Relaxed structures: AgIn

In AgIn, every Ag atom was replaced by Cu or Au. Each began in the structure of AgIn, and the atoms and the lattice relaxed within its symmetry.

CuIn (Pm-3m), held on the lattice of AgIn, relaxed in PBE (VASP):
{"group": "Pm-3m", "cell": {"a": 3.518}, "sites": [["Cu", "1b", 0.5, 0.5, 0.5], ["In", "1a", 0, 0, 0]]}
